Relaxed structures: SiC

In SiC, every C atom was replaced by Ge or Sn. Each began in the structure of SiC, and the atoms and the lattice relaxed within its symmetry.

SiC (P3m1), relaxed in HSE06 (VASP):
{"group": "P3m1", "cell": {"a": 3.071, "c": 25.124}, "sites": [["C", "1a", 0, 0, 0.0749], ["C", "1a", 0, 0, 0.2749], ["C", "1a", 0, 0, 0.475], ["C", "1a", 0, 0, 0.675], ["C", "1b", "1/3", "2/3", 0.1751], ["C", "1b", "1/3", "2/3", 0.5752], ["C", "1b", "1/3", "2/3", 0.8752], ["C", "1c", "2/3", "1/3", 0.3752], ["C", "1c", "2/3", "1/3", 0.7749], ["C", "1c", "2/3", "1/3", 0.975], ["Si", "1a", 0, 0, 0.1999], ["Si", "1a", 0, 0, 0.4], ["Si", "1a", 0, 0, 0.6], ["Si", "1a", 0, 0, 0.9999], ["Si", "1b", "1/3", "2/3", 0.0999], ["Si", "1b", "1/3", "2/3", 0.5], ["Si", "1b", "1/3", "2/3", 0.8], ["Si", "1c", "2/3", "1/3", 0.3], ["Si", "1c", "2/3", "1/3", 0.6999], ["Si", "1c", "2/3", "1/3", 0.9]]}

SiGe (P3m1), relaxed in HSE06 (VASP):
{"group": "P3m1", "cell": {"a": 3.916, "c": 32.086}, "sites": [["Ge", "1a", 0, 0, 0.0747], ["Ge", "1a", 0, 0, 0.2748], ["Ge", "1a", 0, 0, 0.4749], ["Ge", "1a", 0, 0, 0.6751], ["Ge", "1b", "1/3", "2/3", 0.1751], ["Ge", "1b", "1/3", "2/3", 0.5753], ["Ge", "1b", "1/3", "2/3", 0.8752], ["Ge", "1c", "2/3", "1/3", 0.3752], ["Ge", "1c", "2/3", "1/3", 0.7748], ["Ge", "1c", "2/3", "1/3", 0.975], ["Si", "1a", 0, 0, 0.2001], ["Si", "1a", 0, 0, 0.4002], ["Si", "1a", 0, 0, 0.6003], ["Si", "1a", 0, 0, 0.9999], ["Si", "1b", "1/3", "2/3", 0.0997], ["Si", "1b", "1/3", "2/3", 0.4999], ["Si", "1b", "1/3", "2/3", 0.7998], ["Si", "1c", "2/3", "1/3", 0.2998], ["Si", "1c", "2/3", "1/3", 0.7], ["Si", "1c", "2/3", "1/3", 0.9002]]}

SiGe (P3m1), relaxed in PBEsol (VASP):
{"group": "P3m1", "cell": {"a": 3.912, "c": 32.02}, "sites": [["Ge", "1a", 0, 0, 0.0747], ["Ge", "1a", 0, 0, 0.2748], ["Ge", "1a", 0, 0, 0.4749], ["Ge", "1a", 0, 0, 0.6751], ["Ge", "1b", "1/3", "2/3", 0.1751], ["Ge", "1b", "1/3", "2/3", 0.5753], ["Ge", "1b", "1/3", "2/3", 0.8752], ["Ge", "1c", "2/3", "1/3", 0.3752], ["Ge", "1c", "2/3", "1/3", 0.7748], ["Ge", "1c", "2/3", "1/3", 0.975], ["Si", "1a", 0, 0, 0.2001], ["Si", "1a", 0, 0, 0.4002], ["Si", "1a", 0, 0, 0.6003], ["Si", "1a", 0, 0, 0.9999], ["Si", "1b", "1/3", "2/3", 0.0997], ["Si", "1b", "1/3", "2/3", 0.4999], ["Si", "1b", "1/3", "2/3", 0.7998], ["Si", "1c", "2/3", "1/3", 0.2998], ["Si", "1c", "2/3", "1/3", 0.7], ["Si", "1c", "2/3", "1/3", 0.9002]]}

SiSn (P3m1), relaxed in HSE06 (VASP):
{"group": "P3m1", "cell": {"a": 4.24, "c": 34.709}, "sites": [["Si", "1a", 0, 0, 0.2001], ["Si", "1a", 0, 0, 0.4002], ["Si", "1a", 0, 0, 0.6003], ["Si", "1a", 0, 0, 0.9999], ["Si", "1b", "1/3", "2/3", 0.0997], ["Si", "1b", "1/3", "2/3", 0.4999], ["Si", "1b", "1/3", "2/3", 0.7998], ["Si", "1c", "2/3", "1/3", 0.2998], ["Si", "1c", "2/3", "1/3", 0.7], ["Si", "1c", "2/3", "1/3", 0.9002], ["Sn", "1a", 0, 0, 0.0748], ["Sn", "1a", 0, 0, 0.2749], ["Sn", "1a", 0, 0, 0.475], ["Sn", "1a", 0, 0, 0.6751], ["Sn", "1b", "1/3", "2/3", 0.1751], ["Sn", "1b", "1/3", "2/3", 0.5752], ["Sn", "1b", "1/3", "2/3", 0.8751], ["Sn", "1c", "2/3", "1/3", 0.3751], ["Sn", "1c", "2/3", "1/3", 0.7749], ["Sn", "1c", "2/3", "1/3", 0.975]]}
